Computed properties of NbW4Si10 (I4/mmm)

The starting structure is a calculated one, made by putting other elements into a structure from the Materials Project or the Crystallography Open Database and relaxing it with the learned potential PET-OMat.

How was it computed?
The geometry is from r2SCAN (VASP, 450 eV cutoff) under symmetry constraints. Values from PBEsol (VASP) and the machine-learned potential MACE-MPA-0 follow a separate relaxation.

Computing times, on virtual CPUs of a shared Intel Xeon server
Method | k-points | One run
r2SCAN (VASP) | 10×10×10 | 2.6 min on 12 CPUs
PBEsol (VASP) | 10×10×10 | 3.2 min on 6 CPUs
LAK (VASP) | 10×10×10 | 10 min on 4 CPUs
MACE-MPA-0 | n/a | under 1 s on 1 CPU
One run is the wall time to compute the 15-atom cell from scratch, at fixed geometry with those k-points, plus any analysis of its bands, orbitals and charges, which differs between methods.

The density of states is a broadened average over interpolated bands, and can be 20% or more from the value at the Fermi level itself.

Where are the atoms?
data_NbW4Si10
_symmetry_space_group_name_H-M 'I4/mmm'
_symmetry_Int_Tables_number 139
_cell_length_a 3.221
_cell_length_b 3.221
_cell_length_c 39.45
_cell_angle_alpha 90
_cell_angle_beta 90
_cell_angle_gamma 90
loop_
_atom_site_label
_atom_site_fract_x
_atom_site_fract_y
_atom_site_fract_z
Si1 0 0 0.0682
Si2 0 0 0.134
Si3 0 0 0.2668
Si4 0 0 0.3323
Si5 0 0 0.4654
Nb1 0 0 0
W1 0 0 0.2006
W2 0 0 0.3982

What does the calculation predict?
Method | Formation energy (eV/atom) | Bulk modulus (GPa) | Density of states within 0.4 eV of E_F (states/eV per atom)
r2SCAN | −0.329 | n/a | 0.17
PBEsol | −0.475 | n/a | 0.19
MACE-MPA-0 | −0.387 | 288 | n/a

What is known of its stability?
At 0 K, MACE-MPA-0 finds no imaginary vibration in a supercell of 60 atoms.